Ti2CuC (P63/mmc)

This crystal was modelled from Nb2CuC (P63/mmc) by replacing Nb by Ti.

Structure relaxed by r2SCAN in our DFT code. Also run on that structure: the hybrid HSE06 (our DFT code). Relaxed separately: PBEsol (our DFT code) and the machine-learned potential SevenNet-l3i5.

Computing times, on virtual CPUs of a shared AMD EPYC server
Method | k-points | One run
r2SCAN (our DFT code) | 15×15×3 | 44 s on 1 CPU
r2SCAN (GPAW) | 15×15×3 | not given
PBEsol (our DFT code) | 15×15×3 | 28 s on 1 CPU
MS-B86bl (VASP) | 15×15×3 | not given
r2SCAN+SOC (our DFT code) | 15×15×3 | 2.5 min on 2 CPUs
HSE06 (our DFT code) | 12×12×3 | 76 s on 6 CPUs
SevenNet-l3i5 | n/a | under 1 s on 1 CPU
One run is the wall time to compute the 8-atom cell from scratch, at fixed geometry with those k-points, plus any analysis of its bands, orbitals and charges, which differs between methods.

The formation energy's elemental references include diamond-cubic C. HSE06 tends to make a metal's bands too wide and its moments too large, so a GGA is often nearer to measurement. The density of states is a broadened average over interpolated bands, and can be 20% or more from the value at the Fermi level itself.

Property | Method and value
Formation energy (eV/atom) | r2SCAN gives −0.498, PBEsol gives −0.451, SevenNet-l3i5 gives −0.562
Volume per atom (Å³) | r2SCAN gives 12.90, PBEsol gives 12.61, SevenNet-l3i5 gives 13.02
Bulk modulus (GPa) | PBEsol gives 146, SevenNet-l3i5 gives 131
Density of states at E_F (states/eV per atom) | r2SCAN gives 0.90, HSE06 gives 0.71, PBEsol gives 0.95
Shear modulus (GPa) | PBEsol gives 28, SevenNet-l3i5 gives 64
Debye temperature from elasticity (K) | PBEsol gives 320, SevenNet-l3i5 gives 482
Highest phonon at Γ (cm⁻¹) | PBEsol gives 637, SevenNet-l3i5 gives 592

It has no band gap in r2SCAN, and the states at the Fermi level are mainly Ti d. It has none in HSE06 either.

At 0 K, PBEsol finds an imaginary vibration in a supercell of 400 atoms, which may only come from too few k-points.

The crystal is hexagonal, P63/mmc (No. 194), with a = 3.014 Å, c = 13.116 Å. Its sites are C 2a (0, 0, 0); Cu 2c (1/3, 2/3, 1/4); Ti 4f (2/3, 1/3, 0.0908).